Relaxed structures: AgAuRe2O8

In AgAuRe2O8, every Ag atom was replaced by Li or Cu. Each began in the structure of AgAuRe2O8, and the atoms and the lattice relaxed within its symmetry.

AgAuRe2O8 (I-4), unstable to distortion according to a learned potential, relaxed in PBEsol (Quantum ESPRESSO):
{"group": "I-4", "cell": {"a": 5.392, "c": 11.166}, "sites": [["Ag", "2d", 0, 0.5, 0.75], ["Au", "2b", 0, 0, 0.5], ["O", "8g", 0.1339, 0.7318, 0.3392], ["O", "8g", 0.1348, 0.2302, 0.9106], ["Re", "2a", 0, 0, 0], ["Re", "2c", 0, 0.5, 0.25]]}

LiAuRe2O8 (I-4), unstable to distortion according to a learned potential, relaxed in PBEsol (Quantum ESPRESSO):
{"group": "I-4", "cell": {"a": 5.374, "c": 10.849}, "sites": [["Au", "2b", 0, 0, 0.5], ["Li", "2d", 0, 0.5, 0.75], ["O", "8g", 0.1232, 0.2351, 0.9068], ["O", "8g", 0.1334, 0.7329, 0.3415], ["Re", "2a", 0, 0, 0], ["Re", "2c", 0, 0.5, 0.25]]}

CuAuRe2O8 (I-4), unstable to distortion according to a learned potential, relaxed in PBEsol (Quantum ESPRESSO):
{"group": "I-4", "cell": {"a": 5.489, "c": 10.235}, "sites": [["Au", "2b", 0, 0, 0.5], ["Cu", "2d", 0, 0.5, 0.75], ["O", "8g", 0.1005, 0.2386, 0.8978], ["O", "8g", 0.126, 0.7277, 0.3488], ["Re", "2a", 0, 0, 0], ["Re", "2c", 0, 0.5, 0.25]]}
